Relaxed structures: TaP

Films of TaP with (11-20) faces were cut to different thicknesses. Each has the bulk's composition, and bare surfaces. The in-plane lattice was held at the bulk's, and all atoms relaxed.

The (11-20) surface of TaP (P-6m2), 6.6 Å film, relaxed in PBE (GPAW):
8
Lattice="3.3371 0 0 0 5.7568 0 0 0 17.9805" pbc="T T F"
P 1.669 0.961 6.303
Ta 0 2.698 6.893
Ta 0 0.083 8.096
P 1.669 3.934 8.201
P 1.669 1.056 9.78
Ta 0 2.962 9.885
Ta 0 5.576 11.087
P 1.669 3.839 11.677

The (11-20) surface of TaP (P-6m2), 8.3 Å film, relaxed in PBE (GPAW):
10
Lattice="3.3371 0 0 0 5.7568 0 0 0 19.6407" pbc="T T F"
P 1.669 0.954 6.412
Ta 0 2.74 6.76
Ta 0 0.063 8.141
P 1.669 3.903 8.168
P 1.669 0.973 9.82
Ta 0 2.898 9.82
Ta 0 0.063 11.5
P 1.669 3.903 11.473
Ta 0 2.74 12.881
P 1.669 0.954 13.229

The (11-20) surface of TaP (P-6m2), 10.0 Å film, relaxed in PBE (GPAW):
12
Lattice="3.3371 0 0 0 5.7568 0 0 0 21.3009" pbc="T T F"
P 1.669 0.951 6.413
Ta 0 2.738 6.747
Ta 0 0.059 8.136
P 1.669 3.899 8.165
P 1.669 0.974 9.828
Ta 0 2.892 9.82
Ta 0 0.014 11.481
P 1.669 3.853 11.473
P 1.669 1.021 13.136
Ta 0 2.937 13.165
Ta 0 5.616 14.554
P 1.669 3.829 14.888

The (11-20) surface of TaP (P-6m2), 11.6 Å film, relaxed in PBE (GPAW):
14
Lattice="3.3371 0 0 0 5.7568 0 0 0 22.9611" pbc="T T F"
P 1.669 0.959 6.417
Ta 0 2.751 6.745
Ta 0 0.053 8.129
P 1.669 3.895 8.168
P 1.669 0.967 9.829
Ta 0 2.885 9.812
Ta 0 0.003 11.481
P 1.669 3.843 11.481
P 1.669 0.967 13.132
Ta 0 2.885 13.149
Ta 0 0.053 14.832
P 1.669 3.895 14.793
Ta 0 2.751 16.216
P 1.669 0.959 16.544
